YIn4N5 (I-4m2)

This crystal was built from ScAl4N5 (I-4m2; itself made from AlN by substitution) by replacing Al by In, then replacing Sc by Y.

Method
r2SCAN: meta-GGA DFT (our DFT code), gave the structure
HSE06: hybrid DFT (our DFT code), relaxed for itself
PBEsol: plane-wave DFT (our DFT code), relaxed for itself

Computing times, on virtual CPUs of a shared AMD EPYC server
Method | k-points | One run
r2SCAN (our DFT code) | 8×8×8 | 94 s on 1 CPU
PBEsol (our DFT code) | 8×8×8 | 67 s on 1 CPU
r2SCAN+rVV10 (our DFT code) | 8×8×8 | 74 s on 1 CPU
TM (VASP) | 8×8×8 | not given
HSE06 (our DFT code) | 8×8×8 | 70 s on 12 CPUs
One run is the wall time to compute the 10-atom cell from scratch, at fixed geometry with those k-points, plus any analysis of its bands, orbitals and charges, which differs between methods.

The density of states is a broadened average over interpolated bands, and can be 20% or more from the value at the Fermi level itself.

Structure
data_YIn4N5
_symmetry_space_group_name_H-M 'I-4m2'
_symmetry_Int_Tables_number 119
_cell_length_a 3.587
_cell_length_b 3.587
_cell_length_c 25.042
_cell_angle_alpha 90
_cell_angle_beta 90
_cell_angle_gamma 90
loop_
_atom_site_label
_atom_site_fract_x
_atom_site_fract_y
_atom_site_fract_z
N1 0 0.5 0.0535
N2 0.5 0 0.1524
N3 0 0.5 0.25
In1 0 0 0.3967
In2 0 0 0.2011
Y1 0 0 0

Stability
At 0 K, r2SCAN finds no imaginary vibration at the zone centre.

Properties
Band gap (eV): r2SCAN gives 0.32, HSE06 gives 0.93, PBEsol gives 0.00
Formation energy (eV/atom): r2SCAN gives −0.388, HSE06 gives −0.226, PBEsol gives −0.281
Volume per atom (Å³): r2SCAN gives 16.11, HSE06 gives 15.98, PBEsol gives 15.95
Bulk modulus (GPa): PBEsol gives 130
Density of states at E_F (states/eV per atom): PBEsol gives 0.04
Shear modulus (GPa): PBEsol gives 42

In r2SCAN the valence edge is mainly N p; the conduction edge is mainly In s and N s. Local-orbital vdW-DF in the program SIESTA disagrees on the volume per atom, giving 17.53 Å³. The tight-binding model GFN1-xTB has no result, as it failed a test of convergence.